Relaxed structures: NiCuAl

In NiCuAl, every Ni atom was replaced by Ti or Pt. Each began in the structure of NiCuAl, and the atoms and the lattice relaxed within its symmetry.

NiCuAl (Imm2), relaxed in PBEsol (VASP):
{"group": "Imm2", "cell": {"a": 2.714, "b": 3.261, "c": 7.949}, "sites": [["Al", "2a", 0, 0, 0.6715], ["Cu", "2a", 0, 0, 0.9988], ["Ni", "2a", 0, 0, 0.3297]]}

NiCuAl (Imm2), relaxed in LDA (GPAW):
{"group": "Imm2", "cell": {"a": 2.683, "b": 3.235, "c": 7.853}, "sites": [["Al", "2a", 0, 0, 0.6715], ["Cu", "2a", 0, 0, 0.9987], ["Ni", "2a", 0, 0, 0.3297]]}

TiCuAl (I4mm), relaxed in LDA (GPAW):
{"group": "I4mm", "cell": {"a": 2.801, "c": 10.441}, "sites": [["Al", "2a", 0, 0, 0.3452], ["Cu", "2a", 0, 0, 0.9926], ["Ti", "2a", 0, 0, 0.6622]]}

PtCuAl (Imm2), relaxed in PBEsol (VASP):
{"group": "Imm2", "cell": {"a": 2.783, "b": 3.538, "c": 8.152}, "sites": [["Al", "2a", 0, 0, 0.6664], ["Cu", "2a", 0, 0, 0.0048], ["Pt", "2a", 0, 0, 0.3289]]}

PtCuAl (Imm2), relaxed in LDA (GPAW):
{"group": "Imm2", "cell": {"a": 2.762, "b": 3.505, "c": 8.095}, "sites": [["Al", "2a", 0, 0, 0.6657], ["Cu", "2a", 0, 0, 0.0052], ["Pt", "2a", 0, 0, 0.3291]]}

PtCuAl (Imm2), held on the lattice of NiCuAl, relaxed in PBEsol (VASP):
{"group": "Imm2", "cell": {"a": 2.714, "b": 3.261, "c": 7.949}, "sites": [["Al", "2a", 0, 0, 0.6619], ["Cu", "2a", 0, 0, 0.0083], ["Pt", "2a", 0, 0, 0.3299]]}

PtCuAl (Imm2), held on the lattice of NiCuAl, relaxed in LDA (GPAW):
{"group": "Imm2", "cell": {"a": 2.683, "b": 3.234, "c": 7.854}, "sites": [["Al", "2a", 0, 0, 0.6613], ["Cu", "2a", 0, 0, 0.0085], ["Pt", "2a", 0, 0, 0.3302]]}
